Orthorhombic Sb2RuFeO6 from first principles

Sb2RuFeO6 was built from Bi2RuFeO6 (Pmm2; itself made from BiFeO3 by substitution) by replacing Bi by Sb.

Method
VASP relaxed the cell in PBE, with PBE PAW potentials (O, Fe, Ru_pv, Sb), a 520 eV cutoff, Gaussian smearing of 0.1 eV. That geometry also served for r2SCAN (VASP). A copy was also relaxed with the machine-learned potential MACE-MPA-0.

Computing times, on virtual CPUs of a shared server
Method | k-points | One run
PBE (VASP) | 8×4×7 | 2.4 min on 12 CPUs
r2SCAN (VASP) | 8×4×7 | 8.3 min on 12 CPUs
MACE-MPA-0 | n/a | under 1 s on 1 CPU
One run is the wall time to compute the 10-atom cell from scratch, at fixed geometry with those k-points, plus any analysis of its bands, orbitals and charges, which differs between methods.

A machine-learned potential finds that this structure, once disturbed, distorts and gains at least 86 meV per atom. The last PBE run on this cell left a force of 0.36 eV/Å and a stress of 1.6 GPa, so it isn't at rest in the electronic state that this run found. The density of states is a broadened average over interpolated bands, and can be 20% or more from the value at the Fermi level itself. PBE often misses the gap of magnetic compounds like this one. The spins were started parallel, and another order may lie lower.

Structure
Orthorhombic, Pmm2 (No. 25), with a = 3.656 Å, b = 7.786 Å, c = 4.827 Å
O 1a (0, 0, 0.099), 2g (0, 0.246, 0.666), 1c (1/2, 0, 0.675), 1b (0, 1/2, 0.186), 1d (1/2, 1/2, 0.714)
Fe 1a (0, 0, 0.480)
Ru 1b (0, 1/2, 0.562)
Sb 2h (1/2, 0.221, 0.934)

Properties
Property | Method and value
Spin moment per atom (μB) | r2SCAN gives 0.46
Volume per atom (Å³) | MACE-MPA-0 gives 13.90
Density of states at E_F (states/eV per atom) | r2SCAN gives 0.68

Stability
At 0 K, MACE-MPA-0 finds it unstable, with imaginary vibration at the zone centre (down to 180i cm⁻¹).